Monoclinic Hf2TiMoO8 from first principles

Hf2TiMoO8 was derived from Hf2TiVO8 (P2; itself made from TiO2 by substitution) by replacing V by Mo.

How was it computed?
The geometry is from PBEsol (VASP, 520 eV cutoff) under symmetry constraints. Values from the machine-learned potential CHGNet 0.3.0 follow a separate relaxation.

Computing times, on virtual CPUs of a shared server
Method | k-points | One run
PBEsol (VASP) | 7×6×6 | 3.2 min on 12 CPUs
CHGNet 0.3.0 | n/a | under 1 s on 1 CPU
One run is the wall time to compute the 12-atom cell from scratch, at fixed geometry with those k-points, plus any analysis of its bands, orbitals and charges, which differs between methods.

PBEsol often misses the gap of magnetic compounds like this one. The density of states is a broadened average over interpolated bands, and can be 20% or more from the value at the Fermi level itself. The spins were started parallel, and another order may lie lower.

What does the calculation predict?
Property | PBEsol | CHGNet 0.3.0
Formation energy (eV/atom) | −3.000 | n/a
Spin moment per atom (μB) | 0.17 | n/a
Volume per atom (Å³) | 12.87 | 13.39
Bulk modulus (GPa) | n/a | 144
Density of states within 0.4 eV of E_F (states/eV per atom) | 0.31 | n/a

It has no band gap in PBEsol, and the states at the Fermi level are mainly Mo d.

What is known of its stability?
At 0 K, CHGNet 0.3.0 finds no imaginary vibration at the zone centre.

Where are the atoms?
Monoclinic, P2 (No. 3), with a = 5.548 Å, b = 5.548 Å, c = 5.728 Å, β = 118.9°
O 2e (0.792, 0.261, 0.093), 2e (0.205, 0.001, 0.417), 2e (0.297, 0.746, 0.083), 2e (0.297, 0.492, 0.596)
Ti 1c (1/2, 0.501, 0)
Mo 1b (0, 0.254, 1/2)
Hf 1a (0, 0.002, 0), 1d (1/2, 0.745, 1/2)